Relaxed structures: Fe5Co6Pt

Shear strain was applied to Fe5Co6Pt between [100] and [001]. The strain is the decrease of the right angle between them, in hundredths of a radian. Only the atoms relaxed in the strained cells.

Fe5Co6Pt (Pmmm), +1.8% shear strain between [100] and [001], spin-polarized, relaxed in LDA (VASP):
{"group": "P2/m", "cell": {"a": 2.738, "b": 5.665, "c": 8.421, "beta": 91.03}, "sites": [["Co", "2l", 0.5, 0.2609, 0.5], ["Co", "4o", 0.499, 0.2279, 0.8197], ["Fe", "1a", 0, 0, 0], ["Fe", "2m", 0.0016, 0, 0.3442], ["Fe", "2n", 0.0003, 0.5, 0.6729], ["Pt", "1b", 0, 0.5, 0]]}

Fe5Co6Pt (Pmmm), +3.6% shear strain between [100] and [001], spin-polarized, relaxed in LDA (VASP):
{"group": "P2/m", "cell": {"a": 2.738, "b": 5.665, "c": 8.422, "beta": 92.06}, "sites": [["Co", "2l", 0.5, 0.2612, 0.5], ["Co", "4o", 0.498, 0.2278, 0.8197], ["Fe", "1a", 0, 0, 0], ["Fe", "2m", 0.0032, 0, 0.3444], ["Fe", "2n", 0.0006, 0.5, 0.673], ["Pt", "1b", 0, 0.5, 0]]}

Fe5Co6Pt (Pmmm), +5.4% shear strain between [100] and [001], spin-polarized, relaxed in LDA (VASP):
{"group": "P2/m", "cell": {"a": 2.739, "b": 5.665, "c": 8.423, "beta": 93.09}, "sites": [["Co", "2l", 0.5, 0.2618, 0.5], ["Co", "4o", 0.497, 0.2276, 0.8196], ["Fe", "1a", 0, 0, 0], ["Fe", "2m", 0.005, 0, 0.3447], ["Fe", "2n", 0.001, 0.5, 0.6732], ["Pt", "1b", 0, 0.5, 0]]}
